Relaxed structures: Y6Cu4AgAu

In Y6Cu4AgAu, every Cu atom was replaced by Fe, Co or Ir. Each began in the structure of Y6Cu4AgAu, and the atoms and the lattice relaxed within its symmetry.

Y6Cu4AgAu (I4/mmm), relaxed in PBEsol (our DFT code):
{"group": "I4/mmm", "cell": {"a": 4.915, "c": 20.814}, "sites": [["Ag", "2b", 0, 0, 0.5], ["Au", "2a", 0, 0, 0], ["Cu", "4e", 0, 0, 0.17], ["Cu", "4e", 0, 0, 0.3321], ["Y", "4d", 0, 0.5, 0.25], ["Y", "8g", 0, 0.5, 0.088]]}

Y6Cu4AgAu (I4/mmm), relaxed in GAM (VASP):
{"group": "I4/mmm", "cell": {"a": 5.062, "c": 21.607}, "sites": [["Ag", "2b", 0, 0, 0.5], ["Au", "2a", 0, 0, 0], ["Cu", "4e", 0, 0, 0.1697], ["Cu", "4e", 0, 0, 0.3311], ["Y", "4d", 0, 0.5, 0.25], ["Y", "8g", 0, 0.5, 0.0887]]}

Y6Cu4AgAu (I4/mmm), relaxed in HSEsol (our DFT code):
{"group": "I4/mmm", "cell": {"a": 4.95, "c": 20.906}, "sites": [["Ag", "2b", 0, 0, 0.5], ["Au", "2a", 0, 0, 0], ["Cu", "4e", 0, 0, 0.1695], ["Cu", "4e", 0, 0, 0.3328], ["Y", "4d", 0, 0.5, 0.25], ["Y", "8g", 0, 0.5, 0.0873]]}

Y6Fe4AgAu (I4/mmm), spin-polarized, relaxed in GAM (VASP) (doubtful):
{"group": "I4/mmm", "cell": {"a": 5.024, "c": 21.81}, "sites": [["Ag", "2b", 0, 0, 0.5], ["Au", "2a", 0, 0, 0], ["Fe", "4e", 0, 0, 0.1724], ["Fe", "4e", 0, 0, 0.3279], ["Y", "4d", 0, 0.5, 0.25], ["Y", "8g", 0, 0.5, 0.0906]]}

Y6Fe4AgAu (I4/mmm), spin-polarized, relaxed in r2SCAN (our DFT code) (doubtful):
{"group": "I4/mmm", "cell": {"a": 5.091, "c": 20.266}, "sites": [["Ag", "2b", 0, 0, 0.5], ["Au", "2a", 0, 0, 0], ["Fe", "4e", 0, 0, 0.1825], ["Fe", "4e", 0, 0, 0.3184], ["Y", "4d", 0, 0.5, 0.25], ["Y", "8g", 0, 0.5, 0.0896]]}

Y6Fe4AgAu (I4/mmm), spin-polarized, relaxed in HSEsol (our DFT code) (doubtful):
{"group": "I4/mmm", "cell": {"a": 5.114, "c": 20.462}, "sites": [["Ag", "2b", 0, 0, 0.5], ["Au", "2a", 0, 0, 0], ["Fe", "4e", 0, 0, 0.1701], ["Fe", "4e", 0, 0, 0.3306], ["Y", "4d", 0, 0.5, 0.25], ["Y", "8g", 0, 0.5, 0.0857]]}

Y6Fe4AgAu (I4/mmm), spin-polarized, relaxed in HSE06 (our DFT code) (doubtful):
{"group": "I4/mmm", "cell": {"a": 5.187, "c": 20.705}, "sites": [["Ag", "2b", 0, 0, 0.5], ["Au", "2a", 0, 0, 0], ["Fe", "4e", 0, 0, 0.1688], ["Fe", "4e", 0, 0, 0.3318], ["Y", "4d", 0, 0.5, 0.25], ["Y", "8g", 0, 0.5, 0.0852]]}

Y6Co4AgAu (I4/mmm), spin-polarized, relaxed in GAM (VASP) (doubtful):
{"group": "I4/mmm", "cell": {"a": 4.891, "c": 21.614}, "sites": [["Ag", "2b", 0, 0, 0.5], ["Au", "2a", 0, 0, 0], ["Co", "4e", 0, 0, 0.1704], ["Co", "4e", 0, 0, 0.33], ["Y", "4d", 0, 0.5, 0.25], ["Y", "8g", 0, 0.5, 0.0944]]}

Y6Co4AgAu (I4/mmm), spin-polarized, relaxed in r2SCAN (our DFT code) (doubtful):
{"group": "I4/mmm", "cell": {"a": 4.898, "c": 20.877}, "sites": [["Ag", "2b", 0, 0, 0.5], ["Au", "2a", 0, 0, 0], ["Co", "4e", 0, 0, 0.1678], ["Co", "4e", 0, 0, 0.333], ["Y", "4d", 0, 0.5, 0.25], ["Y", "8g", 0, 0.5, 0.0911]]}

Y6Co4AgAu (I4/mmm), spin-polarized, relaxed in HSEsol (our DFT code) (doubtful):
{"group": "I4/mmm", "cell": {"a": 4.896, "c": 20.729}, "sites": [["Ag", "2b", 0, 0, 0.5], ["Au", "2a", 0, 0, 0], ["Co", "4e", 0, 0, 0.1672], ["Co", "4e", 0, 0, 0.3334], ["Y", "4d", 0, 0.5, 0.25], ["Y", "8g", 0, 0.5, 0.0901]]}

Y6Co4AgAu (I4/mmm), spin-polarized, relaxed in HSE06 (our DFT code) (doubtful):
{"group": "I4/mmm", "cell": {"a": 4.965, "c": 21.023}, "sites": [["Ag", "2b", 0, 0, 0.5], ["Au", "2a", 0, 0, 0], ["Co", "4e", 0, 0, 0.1672], ["Co", "4e", 0, 0, 0.3334], ["Y", "4d", 0, 0.5, 0.25], ["Y", "8g", 0, 0.5, 0.0898]]}

Y6Ir4AgAu (I4/mmm), relaxed in GAM (VASP):
{"group": "I4/mmm", "cell": {"a": 4.908, "c": 21.879}, "sites": [["Ag", "2b", 0, 0, 0.5], ["Au", "2a", 0, 0, 0], ["Ir", "4e", 0, 0, 0.1704], ["Ir", "4e", 0, 0, 0.3304], ["Y", "4d", 0, 0.5, 0.25], ["Y", "8g", 0, 0.5, 0.0925]]}

Y6Ir4AgAu (I4/mmm), relaxed in r2SCAN (our DFT code):
{"group": "I4/mmm", "cell": {"a": 4.849, "c": 21.531}, "sites": [["Ag", "2b", 0, 0, 0.5], ["Au", "2a", 0, 0, 0], ["Ir", "4e", 0, 0, 0.1698], ["Ir", "4e", 0, 0, 0.3321], ["Y", "4d", 0, 0.5, 0.25], ["Y", "8g", 0, 0.5, 0.0922]]}

Y6Ir4AgAu (I4/mmm), relaxed in HSEsol (our DFT code):
{"group": "I4/mmm", "cell": {"a": 4.753, "c": 21.709}, "sites": [["Ag", "2b", 0, 0, 0.5], ["Au", "2a", 0, 0, 0], ["Ir", "4e", 0, 0, 0.1699], ["Ir", "4e", 0, 0, 0.3312], ["Y", "4d", 0, 0.5, 0.25], ["Y", "8g", 0, 0.5, 0.0919]]}

Y6Ir4AgAu (I4/mmm), relaxed in HSE06 (our DFT code):
{"group": "I4/mmm", "cell": {"a": 4.806, "c": 21.86}, "sites": [["Ag", "2b", 0, 0, 0.5], ["Au", "2a", 0, 0, 0], ["Ir", "4e", 0, 0, 0.17], ["Ir", "4e", 0, 0, 0.3313], ["Y", "4d", 0, 0.5, 0.25], ["Y", "8g", 0, 0.5, 0.0925]]}

Y6Ir4AgAu (I4/mmm), held on the lattice of Y6Cu4AgAu, relaxed in PBEsol (our DFT code):
{"group": "I4/mmm", "cell": {"a": 4.915, "c": 20.814}, "sites": [["Ag", "2b", 0, 0, 0.5], ["Au", "2a", 0, 0, 0], ["Ir", "4e", 0, 0, 0.1697], ["Ir", "4e", 0, 0, 0.3323], ["Y", "4d", 0, 0.5, 0.25], ["Y", "8g", 0, 0.5, 0.0916]]}

Y6Ir4AgAu (I4/mmm), held on the lattice of Y6Cu4AgAu, relaxed in GAM (VASP):
{"group": "I4/mmm", "cell": {"a": 5.062, "c": 21.609}, "sites": [["Ag", "2b", 0, 0, 0.5], ["Au", "2a", 0, 0, 0], ["Ir", "4e", 0, 0, 0.1702], ["Ir", "4e", 0, 0, 0.3307], ["Y", "4d", 0, 0.5, 0.25], ["Y", "8g", 0, 0.5, 0.0928]]}

Y6Ir4AgAu (I4/mmm), held on the lattice of Y6Cu4AgAu, relaxed in r2SCAN (our DFT code):
{"group": "I4/mmm", "cell": {"a": 4.969, "c": 21.044}, "sites": [["Ag", "2b", 0, 0, 0.5], ["Au", "2a", 0, 0, 0], ["Ir", "4e", 0, 0, 0.1698], ["Ir", "4e", 0, 0, 0.3325], ["Y", "4d", 0, 0.5, 0.25], ["Y", "8g", 0, 0.5, 0.092]]}

Y6Ir4AgAu (I4/mmm), held on the lattice of Y6Cu4AgAu, relaxed in HSEsol (our DFT code):
{"group": "I4/mmm", "cell": {"a": 4.951, "c": 20.904}, "sites": [["Ag", "2b", 0, 0, 0.5], ["Au", "2a", 0, 0, 0], ["Ir", "4e", 0, 0, 0.1701], ["Ir", "4e", 0, 0, 0.3316], ["Y", "4d", 0, 0.5, 0.25], ["Y", "8g", 0, 0.5, 0.0926]]}

Y6Ir4AgAu (I4/mmm), held on the lattice of Y6Cu4AgAu, relaxed in HSE06 (our DFT code):
{"group": "I4/mmm", "cell": {"a": 5.009, "c": 21.156}, "sites": [["Ag", "2b", 0, 0, 0.5], ["Au", "2a", 0, 0, 0], ["Ir", "4e", 0, 0, 0.1701], ["Ir", "4e", 0, 0, 0.3317], ["Y", "4d", 0, 0.5, 0.25], ["Y", "8g", 0, 0.5, 0.0932]]}
